Relaxed structures: Cd3Zn2SeTe4

Films of Cd3Zn2SeTe4 with (010) faces were cut to different thicknesses. Each has the bulk's composition, and bare surfaces. Indices refer to the conventional cell of the ordered crystal (Imm2). The in-plane lattice was held at the bulk's, and all atoms relaxed.

The (010) surface of Cd3Zn2SeTe4 (Imm2), 4.4 Å film, relaxed in HSE06:
20
Lattice="4.4449 0 0 0 31.6613 0 0 0 15.206" pbc="T T F"
Te 0 8.156 6.109
Te 0 14.314 6.248
Te 0 20.669 6.208
Te 0 27.277 6.173
Se 0 1.962 6.597
Cd 2.222 9.363 7.234
Cd 2.222 15.628 7.229
Zn 2.222 28.299 7.159
Cd 2.222 21.88 7.331
Zn 2.222 2.842 7.367
Zn 0 18.672 7.839
Cd 0 6.049 7.875
Zn 0 12.469 8.047
Cd 0 25.194 7.972
Cd 0 31.459 7.977
Se 2.222 17.792 8.609
Te 2.222 4.839 8.998
Te 2.222 11.447 9.033
Te 2.222 30.145 8.958
Te 2.222 23.987 9.097

The (010) surface of Cd3Zn2SeTe4 (Imm2), 4.4 Å film, relaxed in PBEsol:
20
Lattice="4.3928 0 0 0 31.2813 0 0 0 15.206" pbc="T T F"
Te 0 8.063 6.109
Te 0 14.143 6.248
Te 0 20.409 6.209
Te 0 26.96 6.165
Se 0 1.94 6.565
Zn 2.196 27.959 7.169
Cd 2.196 9.253 7.256
Cd 2.196 15.445 7.25
Cd 2.196 21.615 7.341
Zn 2.196 2.8 7.364
Zn 0 18.441 7.842
Cd 0 5.975 7.865
Cd 0 24.894 7.95
Zn 0 12.318 8.037
Cd 0 31.085 7.956
Se 2.196 17.581 8.641
Te 2.196 4.768 8.997
Te 2.196 11.319 9.041
Te 2.196 29.783 8.958
Te 2.196 23.703 9.097

The (010) surface of Cd3Zn2SeTe4 (Imm2), 4.4 Å film, relaxed in r2SCAN:
20
Lattice="4.4295 0 0 0 31.6081 0 0 0 15.206" pbc="T T F"
Te 0 8.145 6.105
Te 0 14.286 6.25
Te 0 20.621 6.206
Te 0 27.249 6.17
Se 0 1.971 6.59
Cd 2.215 15.601 7.249
Zn 2.215 28.252 7.167
Cd 2.215 9.348 7.251
Cd 2.215 21.833 7.345
Zn 2.215 2.833 7.37
Zn 0 18.637 7.836
Cd 0 6.029 7.861
Zn 0 12.447 8.039
Cd 0 25.152 7.955
Cd 0 31.405 7.957
Se 2.215 17.775 8.616
Te 2.215 4.817 9
Te 2.215 11.445 9.036
Te 2.215 30.09 8.956
Te 2.215 23.949 9.101

The (010) surface of Cd3Zn2SeTe4 (Imm2), 6.6 Å film, relaxed in HSE06:
30
Lattice="4.4449 0 0 0 31.6613 0 0 0 17.412" pbc="T T F"
Te 0 7.861 6.211
Te 0 14.27 6.345
Te 0 20.255 6.324
Te 0 27.134 6.254
Se 0 1.75 6.426
Zn 2.222 2.763 6.943
Cd 2.222 9.333 6.893
Cd 2.222 21.757 6.922
Zn 2.222 28.339 6.93
Cd 2.222 15.755 6.979
Cd 0 0.386 8.706
Te 2.222 4.705 8.706
Cd 0 6.507 8.706
Te 2.222 11.456 8.706
Zn 0 13.027 8.706
Se 2.222 17.726 8.706
Zn 0 19.062 8.706
Te 2.222 23.904 8.706
Cd 0 25.702 8.706
Te 2.222 30.262 8.706
Cd 2.222 15.755 10.433
Zn 2.222 2.763 10.469
Cd 2.222 9.333 10.519
Cd 2.222 21.757 10.49
Zn 2.222 28.339 10.482
Se 0 1.75 10.986
Te 0 14.27 11.067
Te 0 20.255 11.088
Te 0 7.861 11.201
Te 0 27.134 11.158

The (010) surface of Cd3Zn2SeTe4 (Imm2), 6.6 Å film, relaxed in PBEsol:
30
Lattice="4.3928 0 0 0 31.2813 0 0 0 17.412" pbc="T T F"
Te 0 7.743 6.221
Te 0 20.006 6.34
Te 0 26.817 6.259
Se 0 1.712 6.422
Te 0 14.082 6.361
Zn 2.196 2.705 6.987
Cd 2.196 9.196 6.955
Cd 2.196 15.555 7.036
Cd 2.196 21.497 6.983
Zn 2.196 27.996 6.975
Cd 0 0.408 8.706
Te 2.196 4.65 8.706
Cd 0 6.437 8.706
Te 2.196 11.336 8.706
Zn 0 12.883 8.706
Se 2.196 17.547 8.706
Zn 0 18.86 8.706
Te 2.196 23.658 8.706
Cd 0 25.441 8.706
Te 2.196 29.919 8.706
Zn 2.196 2.705 10.425
Cd 2.196 15.555 10.376
Cd 2.196 21.497 10.429
Zn 2.196 27.996 10.437
Cd 2.196 9.196 10.457
Se 0 1.712 10.99
Te 0 14.082 11.051
Te 0 20.006 11.072
Te 0 7.743 11.191
Te 0 26.817 11.153

The (010) surface of Cd3Zn2SeTe4 (Imm2), 6.6 Å film, relaxed in r2SCAN:
30
Lattice="4.4295 0 0 0 31.6081 0 0 0 17.412" pbc="T T F"
Te 0 7.834 6.207
Te 0 27.111 6.248
Te 0 20.21 6.33
Se 0 1.747 6.419
Te 0 14.238 6.351
Cd 2.215 9.302 6.924
Zn 2.215 2.738 6.964
Cd 2.215 15.727 7.005
Cd 2.215 21.714 6.956
Zn 2.215 28.291 6.953
Cd 0 0.401 8.706
Te 2.215 4.682 8.706
Cd 0 6.495 8.706
Te 2.215 11.448 8.706
Zn 0 13.013 8.706
Se 2.215 17.717 8.706
Zn 0 19.039 8.706
Te 2.215 23.886 8.706
Cd 0 25.695 8.706
Te 2.215 30.215 8.706
Zn 2.215 2.738 10.448
Cd 2.215 15.727 10.407
Cd 2.215 9.302 10.488
Cd 2.215 21.714 10.456
Zn 2.215 28.291 10.459
Se 0 1.747 10.993
Te 0 14.238 11.061
Te 0 20.21 11.082
Te 0 7.834 11.205
Te 0 27.111 11.164
